Y4N2O3 (C2/m)

Y4N2O3 was built from La4N2O3 (C2/m) by replacing La by Y.

Method
The geometry is from r2SCAN (our DFT code, 500 eV cutoff) under symmetry constraints. Single-point runs followed with the hybrid HSE06 (our DFT code). Values from PBEsol (our DFT code) and the machine-learned potential MACE-MPA-0 follow a separate relaxation.

Computing times, on virtual CPUs of a shared AMD EPYC server
Method | k-points | One run
r2SCAN (our DFT code) | 8×8×8 | 90 s on 1 CPU
PBEsol (our DFT code) | 8×8×8 | 60 s on 1 CPU
HLE17 (VASP) | 8×8×8 | not given
HSE06 (our DFT code) | 4×4×4 | 66 s on 1 CPU
DD-RSH-CAM (our DFT code) | 4×4×4 | 1.7 min on 1 CPU
MACE-MPA-0 | n/a | under 1 s on 1 CPU
One run is the wall time to compute the 9-atom cell from scratch, at fixed geometry with those k-points, plus any analysis of its bands, orbitals and charges, which differs between methods. One run of DD-RSH-CAM (our DFT code) leaves out the run for its permittivity.

Structure
data_Y4N2O3
_symmetry_space_group_name_H-M 'C2/m'
_symmetry_Int_Tables_number 12
_cell_length_a 11.253
_cell_length_b 3.42
_cell_length_c 8.736
_cell_angle_alpha 90
_cell_angle_beta 122.76
_cell_angle_gamma 90
loop_
_atom_site_label
_atom_site_fract_x
_atom_site_fract_y
_atom_site_fract_z
N1 0.6293 0 0.3618
O1 0 0 0
O2 0.8063 0 0.173
Y1 0.2433 0 0.334
Y2 0.4182 0 0.1181

Stability
At 0 K, r2SCAN finds no imaginary vibration at the zone centre.

Properties
Property | r2SCAN | HSE06 | PBEsol | MACE-MPA-0
Band gap (eV) | 2.19 | 2.95 | 1.74 | n/a
Formation energy (eV/atom) | −2.826 | n/a | −2.638 | −2.630
Volume per atom (Å³) | 15.71 | n/a | 15.38 | 16.04
Mean static permittivity | 18.9 | n/a | 20.0 | n/a
Bulk modulus (GPa) | n/a | n/a | 124 | 109
Harmonic-mean electron mass (m_e) | 0.866 | n/a | 0.916 | n/a
Mean electronic permittivity | 4.88 | n/a | 5.44 | n/a
Shear modulus (GPa) | n/a | n/a | 61 | 54
Debye temperature from elasticity (K) | n/a | n/a | 458 | 434

In r2SCAN the gap is indirect; the conduction edge is mainly Y d. The hybrid DD-RSH-CAM in our DFT code disagrees on the band gap, giving 3.71 eV.